Relaxed structures: LaLuAl2O6

In LaLuAl2O6, every Lu atom was replaced by Sc or Y. Each began in the structure of LaLuAl2O6, and the atoms and the lattice relaxed within its symmetry.

LaLuAl2O6 (Imm2), relaxed in PBEsol (VASP):
{"group": "Imm2", "cell": {"a": 5.282, "b": 7.455, "c": 5.287}, "sites": [["Al", "4d", 0, 0.2506, 0.4995], ["La", "2b", 0, 0.5, 0.0022], ["Lu", "2a", 0, 0, 0.979], ["O", "2a", 0, 0, 0.4031], ["O", "2b", 0, 0.5, 0.5633], ["O", "8e", 0.2381, 0.206, 0.7633]]}

LaLuAl2O6 (Imm2), relaxed in r2SCAN+rVV10 (VASP):
{"group": "Imm2", "cell": {"a": 5.277, "b": 7.446, "c": 5.285}, "sites": [["Al", "4d", 0, 0.2506, 0.4996], ["La", "2b", 0, 0.5, 0.0012], ["Lu", "2a", 0, 0, 0.9805], ["O", "2a", 0, 0, 0.4073], ["O", "2b", 0, 0.5, 0.5596], ["O", "8e", 0.2384, 0.2084, 0.7631]]}

LaScAl2O6 (Imm2), relaxed in PBEsol (VASP):
{"group": "Imm2", "cell": {"a": 5.291, "b": 7.399, "c": 5.216}, "sites": [["Al", "4d", 0, 0.2516, 0.4998], ["La", "2b", 0, 0.5, 0.0041], ["O", "2a", 0, 0, 0.3779], ["O", "2b", 0, 0.5, 0.5685], ["O", "8e", 0.2313, 0.1977, 0.7706], ["Sc", "2a", 0, 0, 0.9675]]}

LaYAl2O6 (Imm2), relaxed in PBEsol (VASP):
{"group": "Imm2", "cell": {"a": 5.284, "b": 7.464, "c": 5.31}, "sites": [["Al", "4d", 0, 0.2503, 0.4996], ["La", "2b", 0, 0.5, 0.002], ["O", "2a", 0, 0, 0.4138], ["O", "2b", 0, 0.5, 0.5604], ["O", "8e", 0.241, 0.2101, 0.7599], ["Y", "2a", 0, 0, 0.985]]}

LaYAl2O6 (Imm2), relaxed in r2SCAN+rVV10 (VASP):
{"group": "Imm2", "cell": {"a": 5.284, "b": 7.461, "c": 5.309}, "sites": [["Al", "4d", 0, 0.2504, 0.4997], ["La", "2b", 0, 0.5, 0.0011], ["O", "2a", 0, 0, 0.4188], ["O", "2b", 0, 0.5, 0.5561], ["O", "8e", 0.2415, 0.213, 0.7594], ["Y", "2a", 0, 0, 0.987]]}
